Computed properties of Fe6AsP2 (P-6)

This crystal was modelled from Fe2P (P-62m) by replacing 33.3% of the P by As in an ordered pattern.

PBE: plane-wave DFT (VASP), gave the structure
PET-OMat-S: machine-learned potential, relaxed for itself
r2SCAN: meta-GGA DFT (VASP), at the PBE geometry

Computing times, on virtual CPUs of a shared server
Method | k-points | One run
PBE (VASP) | 7×7×10 | 87 s on 6 CPUs
r2SCAN (VASP) | 7×7×10 | 8.1 min on 8 CPUs
PET-OMat-S | n/a | under 1 s on 1 CPU
One run is the wall time to compute the 9-atom cell from scratch, at fixed geometry with those k-points, plus any analysis of its bands, orbitals and charges, which differs between methods.

The density of states is a broadened average over interpolated bands, and can be 20% or more from the value at the Fermi level itself. The formation energy's elemental references include orthorhombic P. The spins were started parallel, and another order may lie lower.

data_Fe6AsP2
_symmetry_space_group_name_H-M 'P-6'
_symmetry_Int_Tables_number 174
_cell_length_a 5.946
_cell_length_b 5.946
_cell_length_c 3.404
_cell_angle_alpha 90
_cell_angle_beta 90
_cell_angle_gamma 120
loop_
_atom_site_label
_atom_site_fract_x
_atom_site_fract_y
_atom_site_fract_z
As1 0.6667 0.3333 0
P1 0 0 0
P2 0.3333 0.6667 0.5
Fe1 0.3056 0.0538 0.5
Fe2 0.3268 0.411 0

Property | PBE | PET-OMat-S | r2SCAN
Formation energy (eV/atom) | −0.351 | −0.342 | n/a
Spin moment per atom (μB) | 1.02 | n/a | 1.11
Volume per atom (Å³) | 11.58 | 11.45 | n/a
Bulk modulus (GPa) | n/a | 195 | n/a
Density of states within 0.4 eV of E_F (states/eV per atom) | 0.98 | n/a | 0.72

It has no band gap in PBE, and the states at the Fermi level are mainly Fe d.

At 0 K, PET-OMat-S finds no imaginary vibration in a supercell of 18 atoms. Its PBE energy of mixing from Fe2P and Fe2As in the P-62m structure is −13 meV/atom.